Relaxed structures: Cu8Zn4Sn4SeS15

A second Se atom was put on S sites at different distances from the first, in Se-doped Cu2ZnSnS4. All runs used one cell of 32 atoms, in which the atoms and the lattice relaxed.

Cu8Zn4Sn4SeS15 (Cm), relaxed in HSE06:
{"group": "Cm", "cell": {"a": 12.712, "b": 15.349, "c": 9.232, "beta": 133.49}, "sites": [["Cu", "4b", 0.3338, 0.3748, 0.1681], ["Cu", "4b", 0.3341, 0.1248, 0.1705], ["Cu", "4b", 0.4151, 0.3752, 0.8288], ["Cu", "4b", 0.4151, 0.1325, 0.8397], ["S", "2a", 0.4028, 0.5, 0.6726], ["S", "2a", 0.4733, 0.5, 0.3272], ["S", "2a", 0.4763, 0, 0.3281], ["S", "4b", 0.1438, 0.1274, 0.1559], ["S", "4b", 0.1468, 0.3717, 0.1604], ["S", "4b", 0.2348, 0.1233, 0.8417], ["S", "4b", 0.2389, 0.3765, 0.8419], ["S", "4b", 0.3949, 0.2509, 0.6681], ["S", "4b", 0.4783, 0.2499, 0.3253], ["Se", "2a", 0.4076, 0, 0.6838], ["Sn", "2a", 0.1653, 0, 0.3294], ["Sn", "2a", 0.1694, 0.5, 0.3331], ["Sn", "4b", 0.0836, 0.2505, 0.6643], ["Zn", "2a", 0.0837, 0, 0.6615], ["Zn", "2a", 0.0904, 0.5, 0.6628], ["Zn", "4b", 0.1697, 0.2491, 0.3361]]}

Cu8Zn4Sn4SeS15 (Cm), relaxed in PBEsol:
{"group": "Cm", "cell": {"a": 12.558, "b": 15.157, "c": 9.097, "beta": 133.63}, "sites": [["Cu", "4b", 0.0745, 0.367, 0.1589], ["Cu", "4b", 0.0857, 0.1247, 0.1698], ["Cu", "4b", 0.1642, 0.1247, 0.8302], ["Cu", "4b", 0.1665, 0.375, 0.8332], ["S", "2a", 0.1426, 0.5, 0.6753], ["S", "2a", 0.1452, 0, 0.6752], ["S", "2a", 0.2243, 0, 0.3157], ["S", "4b", 0.1587, 0.25, 0.6867], ["S", "4b", 0.2205, 0.2488, 0.3293], ["S", "4b", 0.3928, 0.1215, 0.1526], ["S", "4b", 0.397, 0.3785, 0.1525], ["S", "4b", 0.4918, 0.1304, 0.8447], ["S", "4b", 0.4934, 0.3706, 0.8491], ["Se", "2a", 0.2186, 0.5, 0.3059], ["Sn", "2a", 0.3353, 0.5, 0.6701], ["Sn", "2a", 0.3356, 0, 0.6658], ["Sn", "4b", 0.4196, 0.2507, 0.3372], ["Zn", "2a", 0.4206, 0, 0.336], ["Zn", "2a", 0.4269, 0.5, 0.3358], ["Zn", "4b", 0.334, 0.251, 0.6661]]}

Cu8Zn4Sn4SeS15 (Cm), relaxed in r2SCAN:
{"group": "Cm", "cell": {"a": 12.651, "b": 15.251, "c": 9.17, "beta": 133.61}, "sites": [["Cu", "4b", 0.3336, 0.125, 0.1666], ["Cu", "4b", 0.3358, 0.3753, 0.1694], ["Cu", "4b", 0.4147, 0.3752, 0.8304], ["Cu", "4b", 0.4257, 0.1331, 0.8413], ["S", "2a", 0.2733, 0.5, 0.6798], ["S", "2a", 0.3537, 0.5, 0.3266], ["S", "2a", 0.3562, 0, 0.3262], ["S", "4b", 0.0087, 0.1286, 0.1531], ["S", "4b", 0.0103, 0.3704, 0.1576], ["S", "4b", 0.1027, 0.1223, 0.845], ["S", "4b", 0.1067, 0.3778, 0.8449], ["S", "4b", 0.2767, 0.2511, 0.6693], ["S", "4b", 0.3433, 0.25, 0.318], ["Se", "2a", 0.279, 0, 0.6897], ["Sn", "2a", 0.1643, 0.5, 0.334], ["Sn", "2a", 0.1646, 0, 0.3298], ["Sn", "4b", 0.0805, 0.2494, 0.6632], ["Zn", "2a", 0.0733, 0, 0.6641], ["Zn", "2a", 0.0792, 0.5, 0.6637], ["Zn", "4b", 0.1659, 0.2491, 0.3342]]}

Cu4Zn2Sn2SeS7 (P1), close pair, relaxed in HSE06:
32
Lattice="0.0005 -6.7184 -6.3753 -0.0017 6.717 -6.3738 7.7062 -0.002 -6.3738" pbc="T T T"
Cu 5.779 1.145 -15.957
Zn 7.697 -2.281 -15.911
S 7.694 2.213 -15.156
S 5.804 -1.063 -15.129
Cu 5.672 -1.063 -12.82
Cu 1.916 -1.164 -12.719
Zn 3.835 2.251 -12.714
Sn 7.672 2.259 -12.729
S 3.852 -2.208 -11.978
S 5.747 -5.666 -11.914
Se 7.696 -2.132 -11.914
S 1.959 1.047 -11.904
S 5.718 1.082 -11.904
S 7.682 4.532 -11.906
Sn 3.865 -2.259 -9.552
Cu 5.78 1.13 -9.573
Cu 1.918 1.155 -9.565
Zn 7.702 -2.258 -9.452
Sn 3.843 4.47 -9.547
S 1.897 -1.076 -8.776
S 7.694 2.202 -8.782
S 3.873 -4.525 -8.707
S 5.798 -1.059 -8.706
S 3.858 2.193 -8.742
S 1.9 5.635 -8.673
Cu 2.038 -1.206 -6.494
Sn 0.001 -4.508 -6.355
Cu 5.771 -1.137 -6.379
Zn 3.923 2.301 -6.386
S 3.88 -2.24 -5.6
Se 2.003 1.037 -5.497
Cu 1.933 1.132 -3.051

Cu4Zn2Sn2SeS7 (P1), close pair, relaxed in PBEsol:
32
Lattice="0.0007 -6.602 -6.2972 -0.0011 6.6059 -6.3012 7.6083 0.0009 -6.299" pbc="T T T"
Cu 5.708 1.127 -15.768
Zn 7.598 -2.22 -15.726
S 7.599 2.159 -15.039
S 5.757 -1 -14.919
Cu 5.595 -1.03 -12.673
Cu 1.892 -1.128 -12.565
Zn 3.786 2.199 -12.571
Sn 7.571 2.238 -12.585
S 3.8 -2.144 -11.898
Se 7.599 -2.022 -11.774
S 7.587 4.539 -11.766
S 5.641 -5.597 -11.734
S 1.964 1 -11.723
S 5.618 1.033 -11.726
Cu 1.894 1.132 -9.45
Cu 5.709 1.105 -9.457
Sn 3.819 -2.228 -9.443
Sn 3.789 4.39 -9.443
Zn 7.603 -2.207 -9.34
S 7.594 2.153 -8.738
S 3.824 -4.526 -8.603
S 1.845 -1.016 -8.643
S 5.755 -1 -8.566
S 3.811 2.081 -8.647
S 1.842 5.579 -8.532
Cu 2.022 -1.181 -6.423
Sn 0.001 -4.426 -6.281
Cu 5.701 -1.105 -6.304
Zn 3.878 2.258 -6.325
S 3.839 -2.187 -5.598
Se 2.006 0.995 -5.401
Cu 1.904 1.105 -3.005

Cu4Zn2Sn2SeS7 (P1), close pair, relaxed in r2SCAN:
32
Lattice="0.0003 -6.6577 -6.3441 -0.0012 6.6601 -6.3466 7.6557 0.0003 -6.3448" pbc="T T T"
Cu 5.744 1.131 -15.886
Zn 7.646 -2.241 -15.841
S 7.645 2.188 -15.123
S 5.781 -1.027 -15.037
Cu 5.625 -1.037 -12.767
Cu 1.904 -1.138 -12.662
Zn 3.81 2.22 -12.661
Sn 7.619 2.253 -12.676
S 3.824 -2.174 -11.96
Se 7.645 -2.07 -11.858
S 7.633 4.546 -11.85
S 5.691 -5.63 -11.833
S 1.965 1.022 -11.823
S 5.664 1.057 -11.824
Sn 3.842 -2.245 -9.512
Cu 1.904 1.137 -9.522
Cu 5.745 1.112 -9.529
Sn 3.815 4.427 -9.511
Zn 7.651 -2.226 -9.411
S 7.642 2.179 -8.777
S 3.847 -4.533 -8.664
S 1.868 -1.043 -8.714
S 3.834 2.128 -8.704
S 5.779 -1.026 -8.641
S 1.867 5.608 -8.608
Cu 2.036 -1.189 -6.47
Cu 5.733 -1.113 -6.354
Zn 3.9 2.275 -6.366
Sn 0.002 -4.465 -6.329
S 3.859 -2.213 -5.613
Se 2.007 1.018 -5.452
Cu 1.917 1.111 -3.03

Cu4Zn2Sn2SeS7 (Cm), middle pair, relaxed in HSE06:
{"group": "Cm", "cell": {"a": 12.761, "b": 15.39, "c": 9.264, "beta": 133.51}, "sites": [["Cu", "4b", 0.0837, 0.1255, 0.1691], ["Cu", "4b", 0.086, 0.3678, 0.1627], ["Cu", "4b", 0.1638, 0.3755, 0.8279], ["Cu", "4b", 0.1743, 0.1323, 0.841], ["S", "2a", 0.0219, 0.5, 0.6704], ["S", "2a", 0.0978, 0, 0.3247], ["S", "4b", 0.0205, 0.2509, 0.674], ["S", "4b", 0.1049, 0.249, 0.3323], ["S", "4b", 0.2618, 0.1246, 0.16], ["S", "4b", 0.2637, 0.3762, 0.1561], ["S", "4b", 0.3541, 0.3722, 0.8438], ["S", "4b", 0.3557, 0.1288, 0.8404], ["Se", "2a", 0.0319, 0, 0.6761], ["Se", "2a", 0.0901, 0.5, 0.3155], ["Sn", "2a", 0.3295, 0, 0.6659], ["Sn", "2a", 0.3307, 0.5, 0.6703], ["Sn", "4b", 0.4169, 0.2501, 0.3366], ["Zn", "2a", 0.4077, 0, 0.3359], ["Zn", "2a", 0.4129, 0.5, 0.3266], ["Zn", "4b", 0.3299, 0.2515, 0.6636]]}

Cu4Zn2Sn2SeS7 (Cm), middle pair, relaxed in PBEsol:
{"group": "Cm", "cell": {"a": 12.605, "b": 15.202, "c": 9.131, "beta": 133.64}, "sites": [["Cu", "4b", 0.3319, 0.1325, 0.1567], ["Cu", "4b", 0.3354, 0.3758, 0.1714], ["Cu", "4b", 0.4152, 0.3746, 0.8323], ["Cu", "4b", 0.4242, 0.1327, 0.8387], ["S", "2a", 0.2795, 0.5, 0.6874], ["S", "2a", 0.3543, 0.5, 0.3264], ["S", "4b", 0.0049, 0.1297, 0.151], ["S", "4b", 0.0097, 0.3688, 0.1539], ["S", "4b", 0.1014, 0.1226, 0.845], ["S", "4b", 0.108, 0.3779, 0.85], ["S", "4b", 0.2792, 0.2512, 0.6704], ["S", "4b", 0.341, 0.2511, 0.3142], ["Se", "2a", 0.2801, 0, 0.6953], ["Se", "2a", 0.3596, 0, 0.3225], ["Sn", "2a", 0.161, 0, 0.3306], ["Sn", "2a", 0.1637, 0.5, 0.335], ["Sn", "4b", 0.0801, 0.2501, 0.662], ["Zn", "2a", 0.0724, 0, 0.6654], ["Zn", "2a", 0.0888, 0.5, 0.6775], ["Zn", "4b", 0.1659, 0.2483, 0.3343]]}

Cu4Zn2Sn2SeS7 (Cm), middle pair, relaxed in r2SCAN:
{"group": "Cm", "cell": {"a": 12.698, "b": 15.294, "c": 9.203, "beta": 133.62}, "sites": [["Cu", "4b", 0.0754, 0.3671, 0.1607], ["Cu", "4b", 0.0844, 0.1255, 0.1675], ["Cu", "4b", 0.1646, 0.1242, 0.8292], ["Cu", "4b", 0.1679, 0.3674, 0.8433], ["S", "2a", 0.1467, 0, 0.672], ["S", "2a", 0.2231, 0, 0.3172], ["S", "4b", 0.157, 0.2489, 0.6812], ["S", "4b", 0.2237, 0.2489, 0.331], ["S", "4b", 0.3925, 0.1228, 0.1527], ["S", "4b", 0.3987, 0.3766, 0.1574], ["S", "4b", 0.4881, 0.1303, 0.8434], ["S", "4b", 0.493, 0.3711, 0.8467], ["Se", "2a", 0.1418, 0.5, 0.6762], ["Se", "2a", 0.2223, 0.5, 0.3091], ["Sn", "2a", 0.336, 0, 0.6651], ["Sn", "2a", 0.339, 0.5, 0.6696], ["Sn", "4b", 0.4198, 0.2499, 0.3377], ["Zn", "2a", 0.4119, 0, 0.3235], ["Zn", "2a", 0.4273, 0.5, 0.3346], ["Zn", "4b", 0.3341, 0.2516, 0.6654]]}

Cu4Zn2Sn2SeS7 (Cc), far pair, relaxed in HSE06:
{"group": "Cc", "cell": {"a": 12.756, "b": 13.447, "c": 9.992, "beta": 129.66}, "sites": [["Cu", "4a", 0.1229, 0.3308, 0.7352], ["Cu", "4a", 0.1246, 0.1651, 0.2511], ["Cu", "4a", 0.3747, 0.1639, 0.7497], ["Cu", "4a", 0.3865, 0.3293, 0.264], ["S", "4a", 0.0558, 0.3278, 0.2467], ["S", "4a", 0.0578, 0.1698, 0.7445], ["S", "4a", 0.1837, 0.0862, 0.5002], ["S", "4a", 0.3092, 0.1699, 0.2551], ["S", "4a", 0.3132, 0.3279, 0.7538], ["S", "4a", 0.4367, 0.085, 0.9982], ["S", "4a", 0.441, 0.4145, 0.5018], ["Se", "4a", 0.1843, 0.4083, 0.9999], ["Sn", "4a", 0.248, 0.0831, 0.001], ["Sn", "4a", 0.2492, 0.415, 0.4989], ["Zn", "4a", 0.4924, 0.0814, 0.5018], ["Zn", "4a", 0.4967, 0.4192, 0.9982]]}

Cu4Zn2Sn2SeS7 (Cc), far pair, relaxed in PBEsol:
{"group": "Cc", "cell": {"a": 12.602, "b": 13.219, "c": 9.871, "beta": 129.66}, "sites": [["Cu", "4a", 0.1225, 0.3302, 0.7343], ["Cu", "4a", 0.1245, 0.1659, 0.2513], ["Cu", "4a", 0.3744, 0.1644, 0.7494], ["Cu", "4a", 0.3873, 0.3285, 0.2652], ["S", "4a", 0.0505, 0.3252, 0.2426], ["S", "4a", 0.0532, 0.1726, 0.7405], ["S", "4a", 0.1838, 0.0921, 0.5], ["S", "4a", 0.3085, 0.1727, 0.2595], ["S", "4a", 0.3122, 0.3252, 0.7573], ["S", "4a", 0.4413, 0.0866, 0.9977], ["S", "4a", 0.4463, 0.4133, 0.5024], ["Se", "4a", 0.1846, 0.4031, 0.0002], ["Sn", "4a", 0.2484, 0.0825, 0.0013], ["Sn", "4a", 0.2495, 0.4153, 0.4985], ["Zn", "4a", 0.4926, 0.0822, 0.502], ["Zn", "4a", 0.497, 0.4179, 0.998]]}

Cu4Zn2Sn2SeS7 (Cc), far pair, relaxed in r2SCAN:
{"group": "Cc", "cell": {"a": 12.695, "b": 13.329, "c": 9.936, "beta": 129.7}, "sites": [["Cu", "4a", 0.1224, 0.3299, 0.7339], ["Cu", "4a", 0.1248, 0.166, 0.2511], ["Cu", "4a", 0.3748, 0.1646, 0.7496], ["Cu", "4a", 0.3875, 0.3283, 0.2654], ["S", "4a", 0.0524, 0.3263, 0.2442], ["S", "4a", 0.0548, 0.1713, 0.7421], ["S", "4a", 0.1836, 0.0898, 0.5], ["S", "4a", 0.3087, 0.1714, 0.2578], ["S", "4a", 0.3123, 0.3264, 0.7559], ["S", "4a", 0.4393, 0.0858, 0.9978], ["S", "4a", 0.4442, 0.414, 0.5022], ["Se", "4a", 0.1844, 0.4053, 0], ["Sn", "4a", 0.2483, 0.0826, 0.0012], ["Sn", "4a", 0.2495, 0.4152, 0.4987], ["Zn", "4a", 0.4927, 0.0821, 0.502], ["Zn", "4a", 0.4969, 0.4182, 0.9981]]}
